Relaxed structures: CuGaSe2

In CuGaSe2, every Ga atom was replaced by Al or In. Each began in the structure of CuGaSe2, and the atoms and the lattice relaxed within its symmetry.

CuAlSe2 (I-42d), relaxed in PBE:
{"group": "I-42d", "cell": {"a": 5.647, "c": 11.155}, "sites": [["Al", "4b", 0, 0, 0.5], ["Cu", "4a", 0, 0, 0], ["Se", "8d", 0.2485, 0.75, 0.625]]}

CuInSe2 (I-42d), held on the lattice of CuGaSe2, relaxed in PBE:
{"group": "I-42d", "cell": {"a": 5.672, "c": 11.261}, "sites": [["Cu", "4a", 0, 0, 0], ["In", "4b", 0, 0, 0.5], ["Se", "8d", 0.2154, 0.75, 0.125]]}
